Relaxed structures: TiSi

In TiSi, one Si atom in 16 was replaced by Ge or Sb. All runs used one cell of 32 atoms, in which the atoms and the lattice relaxed.

Sb substituting for Si in TiSi (Pnma), 1 in 16, relaxed in PBE:
32
Lattice="-6.5692 0 -5.0372 6.5738 0 -5.0434 -0.0023 -7.3716 5.0403" pbc="T T T"
Si -0.304 -0.912 -8.283
Ti 2.08 -1.004 -6.937
Si 0.284 -2.756 -6.842
Si -2.991 -2.754 -5.765
Ti -1.079 -4.517 -5.671
Ti -1.154 -0.914 -5.69
Ti 1.153 -6.45 -4.391
Ti 1.137 -2.797 -4.403
Si 2.995 -4.615 -4.303
Si -3.576 -0.914 -4.3
Si 2.953 -1.007 -4.223
Si -0.264 -0.932 -3.257
Si -0.306 -4.617 -3.243
Ti 4.453 -2.784 -3.164
Ti -2.119 -2.745 -3.16
Ti -2.137 -6.45 -3.141
Ti 2.078 -4.525 -1.897
Si 0.299 -6.45 -1.787
Ti -4.462 -4.602 -1.835
Si 0.281 -2.773 -1.802
Ti 2.109 -0.927 -1.838
Sb 3.63 -6.45 -0.829
Si -3.009 -6.45 -0.748
Ti -1.156 -4.614 -0.65
Si -2.993 -2.775 -0.724
Ti -1.082 -1.012 -0.631
Ti 1.135 -2.731 0.637
Ti 1.152 -6.45 0.66
Si 2.95 -4.521 0.817
Ti -2.042 -6.45 1.722
Si -0.266 -4.597 1.783
Si 0.289 -6.45 3.252
